Relaxed structures: Y2Pt2BiSb

In Y2Pt2BiSb, one Sb atom in 4 was replaced by Si, Te or Pb. All runs used one cell of 24 atoms, in which the atoms and the lattice relaxed.

Si substituting for Sb in Y2Pt2BiSb (R3m), 1 in 4, relaxed in PBE (VASP):
{"group": "R3m", "cell": {"a": 9.394, "c": 23.154}, "sites": [["Bi", "3a", 0, 0, 0.5009], ["Bi", "9b", 0.1677, 0.3355, 0.8341], ["Pt", "3a", 0, 0, 0.1158], ["Pt", "3a", 0, 0, 0.6275], ["Pt", "9b", 0.0124, 0.5062, 0.6282], ["Pt", "9b", 0.167, 0.3341, 0.4558], ["Sb", "9b", 0.0001, 0.5001, 0.0001], ["Si", "3a", 0, 0, 0.0011], ["Y", "3a", 0, 0, 0.2513], ["Y", "3a", 0, 0, 0.7494], ["Y", "9b", 0.0037, 0.5019, 0.7478], ["Y", "9b", 0.1693, 0.3385, 0.5853]]}

Te substituting for Sb in Y2Pt2BiSb (R3m), 1 in 4, relaxed in PBE (VASP):
{"group": "R3m", "cell": {"a": 9.482, "c": 23.16}, "sites": [["Bi", "3a", 0, 0, 0.5], ["Bi", "9b", 0.0015, 0.5007, 0.4996], ["Pt", "3a", 0, 0, 0.1249], ["Pt", "3a", 0, 0, 0.627], ["Pt", "9b", 0.0006, 0.5003, 0.1228], ["Pt", "9b", 0.1705, 0.341, 0.9597], ["Sb", "9b", 0.1672, 0.3344, 0.3337], ["Te", "3a", 0, 0, 0.9998], ["Y", "3a", 0, 0, 0.2506], ["Y", "3a", 0, 0, 0.7494], ["Y", "9b", 0.0012, 0.5006, 0.2507], ["Y", "9b", 0.1673, 0.3347, 0.083]]}

Pb substituting for Sb in Y2Pt2BiSb (R3m), 1 in 4, relaxed in PBE (VASP) (doubtful):
{"group": "R3m", "cell": {"a": 9.471, "c": 23.215}, "sites": [["Bi", "3a", 0, 0, 0.4998], ["Bi", "9b", 0.0001, 0.5, 0.4997], ["Pb", "3a", 0, 0, 0.0004], ["Pt", "3a", 0, 0, 0.3726], ["Pt", "3a", 0, 0, 0.8752], ["Pt", "9b", 0.001, 0.5005, 0.8777], ["Pt", "9b", 0.0048, 0.5024, 0.3734], ["Sb", "9b", 0.1671, 0.3341, 0.3335], ["Y", "3a", 0, 0, 0.2509], ["Y", "3a", 0, 0, 0.7491], ["Y", "9b", 0.0005, 0.5002, 0.7488], ["Y", "9b", 0.1671, 0.3341, 0.5843]]}
